Relaxed structures: MnCd15As32

A second Mn atom was put on Cd sites at different distances from the first, in Mn-doped CdAs2. All runs used one cell of 48 atoms, in which the atoms and the lattice relaxed.

MnCd15As32 (I222), spin-polarized, relaxed in HSE06:
{"group": "I222", "cell": {"a": 11.373, "b": 11.403, "c": 18.779}, "sites": [["As", "8k", 0.1532, 0.0921, 0.9076], ["As", "8k", 0.1543, 0.0944, 0.1558], ["As", "8k", 0.1555, 0.4066, 0.9686], ["As", "8k", 0.1568, 0.093, 0.6561], ["As", "8k", 0.1569, 0.4067, 0.2198], ["As", "8k", 0.1569, 0.0942, 0.4063], ["As", "8k", 0.1575, 0.4062, 0.718], ["As", "8k", 0.1576, 0.4066, 0.4688], ["Cd", "2c", 0, 0, 0.5], ["Cd", "4i", 0, 0, 0.2506], ["Cd", "4j", 0, 0.5, 0.126], ["Cd", "4j", 0, 0.5, 0.3753], ["Cd", "8k", 0.2459, 0.2487, 0.8134], ["Cd", "8k", 0.2492, 0.2505, 0.0624], ["Mn", "2a", 0, 0, 0]]}

MnCd15As32 (I222), spin-polarized, relaxed in PBEsol:
{"group": "I222", "cell": {"a": 11.197, "b": 11.248, "c": 18.577}, "sites": [["As", "8k", 0.1481, 0.0927, 0.9091], ["As", "8k", 0.1501, 0.0977, 0.1554], ["As", "8k", 0.1523, 0.4045, 0.9684], ["As", "8k", 0.1547, 0.0951, 0.6558], ["As", "8k", 0.1551, 0.4042, 0.2207], ["As", "8k", 0.1552, 0.0967, 0.4064], ["As", "8k", 0.1561, 0.4045, 0.4687], ["As", "8k", 0.1564, 0.4039, 0.7174], ["Cd", "2c", 0, 0, 0.5], ["Cd", "4i", 0, 0, 0.251], ["Cd", "4j", 0, 0.5, 0.1272], ["Cd", "4j", 0, 0.5, 0.3754], ["Cd", "8k", 0.2425, 0.2479, 0.8144], ["Cd", "8k", 0.2485, 0.2509, 0.0621], ["Mn", "2a", 0, 0, 0]]}

MnCd15As32 (I222), spin-polarized, relaxed in r2SCAN:
{"group": "I222", "cell": {"a": 11.352, "b": 11.39, "c": 18.767}, "sites": [["As", "8k", 0.1516, 0.0918, 0.9082], ["As", "8k", 0.1533, 0.0954, 0.1556], ["As", "8k", 0.1548, 0.4061, 0.9686], ["As", "8k", 0.1562, 0.0933, 0.6561], ["As", "8k", 0.1565, 0.4062, 0.22], ["As", "8k", 0.1565, 0.0948, 0.4063], ["As", "8k", 0.1573, 0.4056, 0.7178], ["As", "8k", 0.1574, 0.4062, 0.4688], ["Cd", "2c", 0, 0, 0.5], ["Cd", "4i", 0, 0, 0.2505], ["Cd", "4j", 0, 0.5, 0.1263], ["Cd", "4j", 0, 0.5, 0.3753], ["Cd", "8k", 0.245, 0.2483, 0.8138], ["Cd", "8k", 0.2493, 0.2507, 0.0623], ["Mn", "2a", 0, 0, 0]]}

MnCd7As16 (C2), close pair, spin-polarized, relaxed in HSE06:
{"group": "C2", "cell": {"a": 16.084, "b": 16.075, "c": 12.345, "beta": 130.62}, "sites": [["As", "2a", 0, 0.0616, 0], ["As", "2a", 0, 0.5616, 0], ["As", "2b", 0, 0.1242, 0.5], ["As", "2b", 0, 0.6264, 0.5], ["As", "4c", 0.0315, 0.2177, 0.3749], ["As", "4c", 0.0327, 0.7217, 0.3778], ["As", "4c", 0.0938, 0.9668, 0.3777], ["As", "4c", 0.0946, 0.4689, 0.3752], ["As", "4c", 0.1241, 0.3121, 0.7495], ["As", "4c", 0.1243, 0.8733, 0.2512], ["As", "4c", 0.1248, 0.8151, 0.7459], ["As", "4c", 0.1285, 0.3746, 0.2529], ["As", "4c", 0.1562, 0.9678, 0.1271], ["As", "4c", 0.1568, 0.468, 0.1241], ["As", "4c", 0.2188, 0.719, 0.1233], ["As", "4c", 0.2192, 0.2202, 0.1279], ["As", "4c", 0.2488, 0.6259, 0.9963], ["As", "4c", 0.2491, 0.0621, 0.5002], ["Cd", "4c", 0.0288, 0.5964, 0.8101], ["Cd", "4c", 0.0326, 0.0911, 0.8127], ["Cd", "4c", 0.0899, 0.3425, 0.9347], ["Cd", "4c", 0.0961, 0.8451, 0.9366], ["Cd", "4c", 0.1563, 0.3431, 0.5623], ["Cd", "4c", 0.2189, 0.5938, 0.6866], ["Cd", "4c", 0.2191, 0.0937, 0.6893], ["Mn", "4c", 0.1567, 0.844, 0.5624]]}

MnCd7As16 (C2), close pair, spin-polarized, relaxed in PBEsol:
{"group": "C2", "cell": {"a": 15.835, "b": 15.817, "c": 12.176, "beta": 130.5}, "sites": [["As", "2a", 0, 0.4337, 0], ["As", "2a", 0, 0.9372, 0], ["As", "2b", 0, 0.3764, 0.5], ["As", "2b", 0, 0.8755, 0.5], ["As", "4c", 0.0339, 0.5293, 0.8745], ["As", "4c", 0.0366, 0.0366, 0.8808], ["As", "4c", 0.092, 0.2776, 0.8806], ["As", "4c", 0.0925, 0.7816, 0.8751], ["As", "4c", 0.1235, 0.6267, 0.2491], ["As", "4c", 0.1238, 0.182, 0.7521], ["As", "4c", 0.1247, 0.1317, 0.2417], ["As", "4c", 0.1322, 0.6846, 0.756], ["As", "4c", 0.1584, 0.2798, 0.6286], ["As", "4c", 0.1597, 0.7799, 0.6227], ["As", "4c", 0.2161, 0.0319, 0.6219], ["As", "4c", 0.2171, 0.5335, 0.63], ["As", "4c", 0.2475, 0.9366, 0.4934], ["As", "4c", 0.2484, 0.377, 0.0006], ["Cd", "4c", 0.0264, 0.9113, 0.3082], ["Cd", "4c", 0.0342, 0.4013, 0.3129], ["Cd", "4c", 0.0862, 0.6534, 0.4322], ["Cd", "4c", 0.098, 0.1593, 0.4352], ["Cd", "4c", 0.1563, 0.6551, 0.0618], ["Cd", "4c", 0.2191, 0.9063, 0.1859], ["Cd", "4c", 0.2192, 0.406, 0.1911], ["Mn", "4c", 0.157, 0.1568, 0.062]]}

MnCd7As16 (C2), close pair, spin-polarized, relaxed in r2SCAN:
{"group": "C2", "cell": {"a": 16.051, "b": 16.041, "c": 12.329, "beta": 130.58}, "sites": [["As", "2a", 0, 0.4361, 0], ["As", "2a", 0, 0.9386, 0], ["As", "2b", 0, 0.3746, 0.5], ["As", "2b", 0, 0.8746, 0.5], ["As", "4c", 0.0321, 0.53, 0.8748], ["As", "4c", 0.0338, 0.0351, 0.8791], ["As", "4c", 0.0938, 0.2785, 0.8789], ["As", "4c", 0.094, 0.7814, 0.8751], ["As", "4c", 0.1239, 0.6251, 0.2496], ["As", "4c", 0.1243, 0.1848, 0.7513], ["As", "4c", 0.1251, 0.1285, 0.2446], ["As", "4c", 0.13, 0.6867, 0.7541], ["As", "4c", 0.1567, 0.2801, 0.6272], ["As", "4c", 0.1574, 0.7806, 0.6235], ["As", "4c", 0.2182, 0.0317, 0.6228], ["As", "4c", 0.2184, 0.5327, 0.6282], ["As", "4c", 0.2485, 0.9379, 0.4956], ["As", "4c", 0.249, 0.3751, 0.0004], ["Cd", "4c", 0.028, 0.9098, 0.3094], ["Cd", "4c", 0.0328, 0.4029, 0.3124], ["Cd", "4c", 0.0885, 0.6545, 0.434], ["Cd", "4c", 0.0965, 0.158, 0.4358], ["Cd", "4c", 0.1561, 0.6556, 0.0623], ["Cd", "4c", 0.219, 0.9061, 0.1866], ["Cd", "4c", 0.2191, 0.4063, 0.1897], ["Mn", "4c", 0.1567, 0.1567, 0.0623]]}

MnCd7As16 (C2), middle pair, spin-polarized, relaxed in HSE06:
{"group": "C2", "cell": {"a": 16.078, "b": 18.743, "c": 11.338, "beta": 134.84}, "sites": [["As", "4c", 0.0916, 0.0926, 0.9385], ["As", "4c", 0.0917, 0.6575, 0.2448], ["As", "4c", 0.0931, 0.907, 0.2441], ["As", "4c", 0.0931, 0.0303, 0.7512], ["As", "4c", 0.0932, 0.843, 0.9421], ["As", "4c", 0.0932, 0.7197, 0.4351], ["As", "4c", 0.0933, 0.2803, 0.7491], ["As", "4c", 0.0934, 0.4696, 0.4375], ["As", "4c", 0.0937, 0.5322, 0.7503], ["As", "4c", 0.0937, 0.3439, 0.9365], ["As", "4c", 0.0937, 0.4061, 0.2509], ["As", "4c", 0.0937, 0.2178, 0.4372], ["As", "4c", 0.0938, 0.782, 0.7523], ["As", "4c", 0.0938, 0.968, 0.4352], ["As", "4c", 0.0951, 0.5942, 0.9405], ["As", "4c", 0.0951, 0.1558, 0.2497], ["Cd", "2a", 0, 0.2506, 0], ["Cd", "2a", 0, 0.4994, 0], ["Cd", "2b", 0, 0.1236, 0.5], ["Cd", "2b", 0, 0.375, 0.5], ["Cd", "2b", 0, 0.6264, 0.5], ["Cd", "2b", 0, 0.875, 0.5], ["Cd", "4c", 0.2481, 0.1867, 0.0014], ["Cd", "4c", 0.2482, 0.5633, 0.4949], ["Cd", "4c", 0.2493, 0.9368, 0.0039], ["Cd", "4c", 0.2493, 0.8132, 0.4946], ["Mn", "2a", 0, 0.0002, 0], ["Mn", "2a", 0, 0.7498, 0]]}

MnCd7As16 (C2), middle pair, spin-polarized, relaxed in PBEsol:
{"group": "C2", "cell": {"a": 15.828, "b": 18.515, "c": 11.143, "beta": 134.74}, "sites": [["As", "4c", 0.0918, 0.659, 0.2399], ["As", "4c", 0.0918, 0.091, 0.9438], ["As", "4c", 0.0948, 0.8419, 0.95], ["As", "4c", 0.0948, 0.9081, 0.2396], ["As", "4c", 0.0956, 0.7206, 0.4387], ["As", "4c", 0.0956, 0.0295, 0.7525], ["As", "4c", 0.0958, 0.2169, 0.4411], ["As", "4c", 0.0958, 0.5331, 0.7504], ["As", "4c", 0.0959, 0.4704, 0.4427], ["As", "4c", 0.0959, 0.2796, 0.749], ["As", "4c", 0.0961, 0.9675, 0.4385], ["As", "4c", 0.0961, 0.7825, 0.7537], ["As", "4c", 0.0962, 0.3441, 0.9407], ["As", "4c", 0.0962, 0.4059, 0.2517], ["As", "4c", 0.099, 0.1553, 0.2496], ["As", "4c", 0.099, 0.5947, 0.9483], ["Cd", "2a", 0, 0.2509, 0], ["Cd", "2a", 0, 0.4991, 0], ["Cd", "2b", 0, 0.1226, 0.5], ["Cd", "2b", 0, 0.375, 0.5], ["Cd", "2b", 0, 0.6274, 0.5], ["Cd", "2b", 0, 0.875, 0.5], ["Cd", "4c", 0.2468, 0.1858, 0.0035], ["Cd", "4c", 0.2468, 0.5642, 0.4901], ["Cd", "4c", 0.249, 0.9362, 0.0079], ["Cd", "4c", 0.249, 0.8138, 0.4901], ["Mn", "2a", 0, 0, 0], ["Mn", "2a", 0, 0.75, 0]]}

MnCd7As16 (C2), middle pair, spin-polarized, relaxed in r2SCAN:
{"group": "C2", "cell": {"a": 16.044, "b": 18.724, "c": 11.308, "beta": 134.81}, "sites": [["As", "4c", 0.0909, 0.0918, 0.9393], ["As", "4c", 0.091, 0.6582, 0.2426], ["As", "4c", 0.0932, 0.8423, 0.9438], ["As", "4c", 0.0933, 0.9077, 0.2425], ["As", "4c", 0.0937, 0.03, 0.7515], ["As", "4c", 0.0938, 0.72, 0.4361], ["As", "4c", 0.0939, 0.2801, 0.7492], ["As", "4c", 0.094, 0.4698, 0.4387], ["As", "4c", 0.0942, 0.3439, 0.9375], ["As", "4c", 0.0943, 0.5323, 0.7502], ["As", "4c", 0.0943, 0.782, 0.7524], ["As", "4c", 0.0943, 0.4061, 0.251], ["As", "4c", 0.0943, 0.2177, 0.4384], ["As", "4c", 0.0944, 0.9679, 0.4362], ["As", "4c", 0.0964, 0.5943, 0.9425], ["As", "4c", 0.0965, 0.1558, 0.2503], ["Cd", "2a", 0, 0.2505, 0], ["Cd", "2a", 0, 0.4995, 0], ["Cd", "2b", 0, 0.1234, 0.5], ["Cd", "2b", 0, 0.375, 0.5], ["Cd", "2b", 0, 0.6266, 0.5], ["Cd", "2b", 0, 0.875, 0.5], ["Cd", "4c", 0.2474, 0.1862, 0.002], ["Cd", "4c", 0.2474, 0.5638, 0.4929], ["Cd", "4c", 0.2491, 0.8136, 0.4932], ["Cd", "4c", 0.2491, 0.9364, 0.0049], ["Mn", "2a", 0, 0.0001, 0], ["Mn", "2a", 0, 0.75, 0]]}

MnCd7As16 (C2), far pair, spin-polarized, relaxed in HSE06:
{"group": "C2", "cell": {"a": 16.088, "b": 16.069, "c": 12.348, "beta": 130.62}, "sites": [["As", "2a", 0, 0.2529, 0], ["As", "2a", 0, 0.7491, 0], ["As", "2b", 0, 0.3124, 0.5], ["As", "2b", 0, 0.8102, 0.5], ["As", "4c", 0.0313, 0.4066, 0.3755], ["As", "4c", 0.0324, 0.9049, 0.376], ["As", "4c", 0.0927, 0.6565, 0.3764], ["As", "4c", 0.0951, 0.1568, 0.3753], ["As", "4c", 0.1239, 0.9988, 0.7482], ["As", "4c", 0.1245, 0.0635, 0.2481], ["As", "4c", 0.1245, 0.5625, 0.2516], ["As", "4c", 0.1255, 0.5, 0.7522], ["As", "4c", 0.1568, 0.6558, 0.1272], ["As", "4c", 0.1572, 0.1593, 0.1262], ["As", "4c", 0.2185, 0.9061, 0.1234], ["As", "4c", 0.2206, 0.4038, 0.1296], ["As", "4c", 0.2486, 0.751, 0.5027], ["As", "4c", 0.2498, 0.3114, 0.0006], ["Cd", "4c", 0.0306, 0.2818, 0.8113], ["Cd", "4c", 0.0318, 0.7807, 0.8134], ["Cd", "4c", 0.0943, 0.5287, 0.9413], ["Cd", "4c", 0.0957, 0.034, 0.9386], ["Cd", "4c", 0.1566, 0.0311, 0.5621], ["Cd", "4c", 0.1569, 0.5313, 0.5649], ["Cd", "4c", 0.2204, 0.2826, 0.6857], ["Mn", "4c", 0.2152, 0.7803, 0.6854]]}

MnCd7As16 (C2), far pair, spin-polarized, relaxed in PBEsol:
{"group": "C2", "cell": {"a": 15.852, "b": 15.799, "c": 12.181, "beta": 130.5}, "sites": [["As", "2a", 0, 0.2441, 0], ["As", "2a", 0, 0.7476, 0], ["As", "2b", 0, 0.1887, 0.5], ["As", "2b", 0, 0.6954, 0.5], ["As", "4c", 0.0341, 0.8448, 0.8763], ["As", "4c", 0.0359, 0.3417, 0.877], ["As", "4c", 0.0896, 0.0941, 0.8783], ["As", "4c", 0.0936, 0.5944, 0.8758], ["As", "4c", 0.1232, 0.4989, 0.746], ["As", "4c", 0.1234, 0.4377, 0.2473], ["As", "4c", 0.1238, 0.9978, 0.7526], ["As", "4c", 0.1257, 0.9403, 0.2546], ["As", "4c", 0.1598, 0.0933, 0.6292], ["As", "4c", 0.1604, 0.5996, 0.6284], ["As", "4c", 0.2164, 0.3435, 0.6224], ["As", "4c", 0.2203, 0.8386, 0.6343], ["As", "4c", 0.2479, 0.1914, 0.0062], ["As", "4c", 0.2494, 0.7451, 0.5009], ["Cd", "4c", 0.0298, 0.7199, 0.3101], ["Cd", "4c", 0.0323, 0.2176, 0.3138], ["Cd", "4c", 0.0949, 0.9641, 0.4454], ["Cd", "4c", 0.0981, 0.4738, 0.4405], ["Cd", "4c", 0.1576, 0.4684, 0.0628], ["Cd", "4c", 0.1579, 0.9691, 0.068], ["Cd", "4c", 0.2214, 0.7216, 0.1835], ["Mn", "4c", 0.2117, 0.2165, 0.183]]}

MnCd7As16 (C2), far pair, spin-polarized, relaxed in r2SCAN:
{"group": "C2", "cell": {"a": 16.06, "b": 16.035, "c": 12.331, "beta": 130.59}, "sites": [["As", "2a", 0, 0.2471, 0], ["As", "2a", 0, 0.7493, 0], ["As", "2b", 0, 0.187, 0.5], ["As", "2b", 0, 0.6917, 0.5], ["As", "4c", 0.0319, 0.8442, 0.8756], ["As", "4c", 0.0333, 0.3424, 0.8761], ["As", "4c", 0.0919, 0.0939, 0.8769], ["As", "4c", 0.0947, 0.5944, 0.8753], ["As", "4c", 0.1238, 0.4366, 0.2481], ["As", "4c", 0.1241, 0.5006, 0.7475], ["As", "4c", 0.1244, 0.9995, 0.7518], ["As", "4c", 0.1256, 0.9381, 0.2528], ["As", "4c", 0.1576, 0.0933, 0.6277], ["As", "4c", 0.1582, 0.5978, 0.6274], ["As", "4c", 0.2179, 0.3436, 0.6232], ["As", "4c", 0.221, 0.8403, 0.6313], ["As", "4c", 0.2483, 0.1891, 0.0041], ["As", "4c", 0.25, 0.7479, 0.5008], ["Cd", "4c", 0.0307, 0.7194, 0.3113], ["Cd", "4c", 0.0316, 0.2181, 0.3133], ["Cd", "4c", 0.0946, 0.9655, 0.4425], ["Cd", "4c", 0.0965, 0.4723, 0.4395], ["Cd", "4c", 0.1569, 0.4687, 0.0623], ["Cd", "4c", 0.1571, 0.9687, 0.0655], ["Cd", "4c", 0.2207, 0.7205, 0.1849], ["Mn", "4c", 0.214, 0.2175, 0.1846]]}
